Relaxed structures: RuIr3

One point defect at a time was put into RuIr3: Ru vacancy; Ir vacancy (site 1 of 3); Ru-on-Ir antisite (site 3 of 3). The perfect cell has 32 atoms. Its lattice was held, and the atoms relaxed.

RuIr3 (C2/m), relaxed in r2SCAN:
{"group": "C2/m", "cell": {"a": 5.412, "b": 5.412, "c": 8.123, "beta": 109.46}, "sites": [["Ir", "4e", 0.25, 0.25, 0], ["Ir", "4h", 0, 0.2501, 0.5], ["Ir", "4i", 0.124, 0.5, 0.2477], ["Ru", "4i", 0.1261, 0, 0.2524]]}

RuIr3 (C2/m), relaxed in PBEsol:
{"group": "C2/m", "cell": {"a": 5.392, "b": 5.392, "c": 8.089, "beta": 109.47}, "sites": [["Ir", "4e", 0.25, 0.25, 0], ["Ir", "4h", 0, 0.2499, 0.5], ["Ir", "4i", 0.1239, 0.5, 0.248], ["Ru", "4i", 0.1261, 0, 0.2521]]}

A neutral Ru vacancy in RuIr3 (C2/m), 32-atom cell, relaxed in r2SCAN:
31
Lattice="0 7.6535 0 7.6535 0 0 -1.9134 -1.9134 -7.6589" pbc="T T T"
Ir -0.007 1.914 -7.645
Ir 5.74 3.82 -7.645
Ir -0.01 0.01 -5.759
Ir 3.834 0.008 -5.752
Ir -0.006 3.82 -5.766
Ir 3.836 3.817 -5.759
Ru 1.913 1.914 -5.724
Ru 1.914 5.741 -5.725
Ru 5.741 5.74 -5.724
Ir 1.912 -0.001 -3.833
Ir 5.742 0.002 -3.843
Ir -0.002 1.913 -3.829
Ir 3.829 1.915 -3.843
Ir 1.915 3.826 -3.82
Ir 5.739 3.825 -3.829
Ir 0 5.742 -3.82
Ir 3.826 5.739 -3.833
Ru -0.002 0 -1.904
Ru 3.827 0 -1.933
Ir 1.913 1.915 -1.92
Ir 5.741 1.914 -1.931
Ru -0.001 3.825 -1.903
Ru 3.826 3.825 -1.904
Ir 1.913 5.74 -1.902
Ir 5.742 5.74 -1.92
Ir 1.914 0 0
Ir 5.74 -0.002 -0.014
Ir 0 1.919 -0.001
Ir 3.825 1.913 -0.014
Ir 5.746 3.827 -0.001
Ir 3.827 5.741 0

A neutral Ru vacancy in RuIr3 (C2/m), 32-atom cell, relaxed in PBEsol:
31
Lattice="0 7.6249 0 7.6249 0 0 -1.9062 -1.9062 -7.6269" pbc="T T T"
Ir -0.007 1.906 -7.614
Ir 5.719 3.805 -7.614
Ir -0.009 0.009 -5.733
Ir 3.819 0.007 -5.727
Ru 1.906 1.906 -5.704
Ir -0.006 3.807 -5.739
Ir 3.822 3.803 -5.733
Ru 1.907 5.719 -5.704
Ru 5.719 5.719 -5.704
Ir 1.905 0 -3.816
Ir 5.721 0.004 -3.826
Ir -0.003 1.906 -3.815
Ir 3.816 1.908 -3.826
Ir 1.908 3.812 -3.805
Ir 5.718 3.809 -3.815
Ir 0 5.72 -3.805
Ir 3.812 5.717 -3.816
Ru -0.001 -0.001 -1.895
Ru 3.813 0 -1.923
Ir 1.906 1.908 -1.913
Ir 5.72 1.907 -1.922
Ru -0.001 3.812 -1.895
Ru 3.812 3.811 -1.895
Ir 1.906 5.718 -1.895
Ir 5.72 5.719 -1.913
Ir 1.907 0 0
Ir 5.718 -0.002 -0.012
Ir 0.001 1.912 0
Ir 3.81 1.906 -0.012
Ir 5.725 3.813 0
Ir 3.813 5.719 0

A neutral Ir vacancy (site 1 of 3) in RuIr3 (C2/m), 32-atom cell, relaxed in r2SCAN:
{"group": "P-1", "cell": {"a": 7.653, "b": 7.653, "c": 8.123, "alpha": 103.62, "beta": 103.62, "gamma": 90.0}, "sites": [["Ir", "1c", 0, 0.5, 0], ["Ir", "1d", 0.5, 0, 0], ["Ir", "1e", 0.5, 0.5, 0], ["Ir", "2i", 0.0613, 0.8132, 0.2463], ["Ir", "2i", 0.0613, 0.3095, 0.2446], ["Ir", "2i", 0.1239, 0.1239, 0.4955], ["Ir", "2i", 0.1241, 0.6242, 0.4967], ["Ir", "2i", 0.2487, 0.7507, 0.0002], ["Ir", "2i", 0.2493, 0.2499, 0.0008], ["Ir", "2i", 0.3752, 0.3752, 0.5007], ["Ir", "2i", 0.3763, 0.8763, 0.5046], ["Ir", "2i", 0.4377, 0.1884, 0.7506], ["Ir", "2i", 0.4382, 0.6871, 0.7523], ["Ru", "2i", 0.1854, 0.9368, 0.7492], ["Ru", "2i", 0.1862, 0.4371, 0.7451], ["Ru", "2i", 0.31, 0.0618, 0.2482], ["Ru", "2i", 0.3133, 0.5635, 0.2524]]}

A neutral Ir vacancy (site 1 of 3) in RuIr3 (C2/m), 32-atom cell, relaxed in PBEsol:
{"group": "P-1", "cell": {"a": 7.625, "b": 7.625, "c": 8.089, "alpha": 103.63, "beta": 103.63, "gamma": 90.0}, "sites": [["Ir", "1c", 0, 0.5, 0], ["Ir", "1d", 0.5, 0, 0], ["Ir", "1e", 0.5, 0.5, 0], ["Ir", "2i", 0.0614, 0.3095, 0.2451], ["Ir", "2i", 0.0614, 0.8133, 0.2465], ["Ir", "2i", 0.124, 0.124, 0.496], ["Ir", "2i", 0.1242, 0.6242, 0.4969], ["Ir", "2i", 0.2487, 0.7509, 0.0002], ["Ir", "2i", 0.2492, 0.2497, 0.0007], ["Ir", "2i", 0.3751, 0.3752, 0.5004], ["Ir", "2i", 0.3762, 0.8762, 0.5042], ["Ir", "2i", 0.4377, 0.1883, 0.7505], ["Ir", "2i", 0.4381, 0.6872, 0.7519], ["Ru", "2i", 0.1855, 0.937, 0.7496], ["Ru", "2i", 0.1865, 0.4372, 0.7459], ["Ru", "2i", 0.31, 0.0618, 0.2482], ["Ru", "2i", 0.3132, 0.5634, 0.2521]]}

A neutral Ru-on-Ir antisite (site 3 of 3) in RuIr3 (C2/m), 32-atom cell, relaxed in r2SCAN:
32
Lattice="0 7.6535 0 7.6535 0 0 -1.9134 -1.9134 -7.6589" pbc="T T T"
Ir 0 -1.912 -7.658
Ir 0.001 1.912 -7.656
Ir 1.915 3.827 -7.658
Ir 5.739 3.828 -7.656
Ir 0 0.001 -5.752
Ir 3.827 0 -5.763
Ir 0 3.827 -5.762
Ir 3.827 3.827 -5.752
Ru 1.913 1.913 -5.735
Ru 5.739 1.913 -5.725
Ru 1.913 5.74 -5.725
Ru 5.74 5.74 -5.735
Ir 1.913 0 -3.831
Ir 5.741 0.007 -3.824
Ir -0.007 1.914 -3.823
Ir 3.833 1.914 -3.824
Ir 1.913 3.825 -3.829
Ir 5.741 3.82 -3.823
Ir -0.001 5.74 -3.829
Ir 3.827 5.74 -3.831
Ru -0.006 0.007 -1.934
Ru 3.833 0.006 -1.937
Ir 1.913 1.913 -1.898
Ru 5.74 1.913 -1.895
Ru -0.005 3.821 -1.929
Ru 3.834 3.82 -1.934
Ir 1.913 5.74 -1.897
Ir 5.74 5.739 -1.898
Ir 5.74 0.006 -0.008
Ir 3.833 1.913 -0.008
Ir 7.647 1.912 -0.007
Ir 5.739 3.82 -0.007

A neutral Ru-on-Ir antisite (site 3 of 3) in RuIr3 (C2/m), 32-atom cell, relaxed in PBEsol:
32
Lattice="0 7.6249 0 7.6249 0 0 -1.9062 -1.9062 -7.6269" pbc="T T T"
Ir 0 -1.905 -7.626
Ir 0.001 1.905 -7.625
Ir 1.907 3.813 -7.626
Ir 5.717 3.814 -7.625
Ir 0 0.001 -5.727
Ir 3.813 0 -5.736
Ru 1.906 1.906 -5.712
Ru 5.718 1.906 -5.704
Ir 0 3.812 -5.735
Ir 3.813 3.813 -5.727
Ru 1.906 5.719 -5.704
Ru 5.718 5.719 -5.712
Ir 1.906 0 -3.814
Ir 5.72 0.007 -3.808
Ir -0.007 1.907 -3.807
Ir 3.819 1.907 -3.808
Ir 1.906 3.811 -3.813
Ir 5.719 3.805 -3.807
Ir -0.001 5.719 -3.813
Ir 3.813 5.719 -3.814
Ru -0.006 0.007 -1.923
Ru 3.819 0.006 -1.926
Ir 1.906 1.906 -1.892
Ru 5.719 1.906 -1.89
Ru -0.005 3.807 -1.919
Ru 3.819 3.806 -1.923
Ir 1.906 5.718 -1.892
Ir 5.718 5.718 -1.892
Ir 5.719 0.006 -0.008
Ir 3.819 1.906 -0.008
Ir 7.618 1.905 -0.006
Ir 5.718 3.806 -0.006
